Relaxed structures: AlBN2

The amount of Zn in AlBN2 was varied, by putting it in place of one B atom (site 3 of 3) in cells of 36 and 24 atoms. In each cell the atoms and the lattice relaxed.

Zn substituting for B (site 3 of 3) in AlBN2 (Cm), 11.1% Zn, spin-polarized, relaxed in PBE+D3(BJ) (VASP):
36
Lattice="-4.5009 4.2863 -1.385 -4.5009 -4.2863 -1.385 1.1925 0 8.1226" pbc="T T T"
Al -7.069 -1.445 -1.022
Al -7.069 1.445 -1.022
N -4.308 0 -0.451
N -4.259 -2.884 -0.394
N -4.259 2.884 -0.394
N -6.847 0 0.159
Al -2.589 0 0.306
B -5.317 -2.864 0.721
B -5.334 0 0.712
B -5.317 2.864 0.721
B -8.22 0 1.079
N -2.34 -1.421 1.531
N -2.34 1.421 1.531
N -5.06 -1.426 1.576
N -5.06 1.426 1.576
B -3.718 -1.42 2.426
B -3.718 1.42 2.426
Al -6.507 -1.455 2.766
Al -6.507 1.455 2.766
N -0.546 0 2.979
N -3.564 0 3.198
N -3.72 -2.842 3.374
N -3.72 2.842 3.374
N -6.485 0 3.813
Al -1.949 0 4.194
B -4.845 -2.911 4.608
B -4.845 2.911 4.608
Zn -4.801 0 4.74
Al -7.696 0 5.146
N -1.753 -1.429 5.315
N -1.753 1.429 5.315
N -4.699 -1.731 5.656
N -4.699 1.731 5.656
Al -3.111 -1.476 6.548
Al -3.111 1.476 6.548
N -0.247 0 6.845

Zn substituting for B (site 3 of 3) in AlBN2 (Cm), 16.7% Zn, spin-polarized, relaxed in PBE+D3(BJ) (VASP):
24
Lattice="4.521 1.4277 1.3902 -0.0079 5.7323 0.0038 -3.3417 -1.4239 6.8202" pbc="T T T"
N 0.237 1.434 1.025
N 0.208 4.297 0.968
Al 1.915 1.456 1.778
Al 1.922 4.263 1.763
B -0.831 1.43 2.137
B -0.838 4.297 2.115
N 2.171 5.737 2.917
N -0.569 -0.009 3.005
N 2.164 2.845 2.974
N -0.56 2.87 2.993
B 0.787 5.698 3.838
B 0.791 2.879 3.852
Al -2.031 0.026 4.204
Al -1.993 2.858 4.198
N 0.924 4.291 4.608
N 0.771 1.461 4.823
N -2.049 4.302 5.272
N -1.767 1.445 5.377
B -0.366 1.45 6.055
Zn -0.318 4.317 6.109
Al -3.126 1.413 6.634
Al -3.208 4.339 6.653
N -0.279 0.256 7.132
N -0.217 2.641 7.132
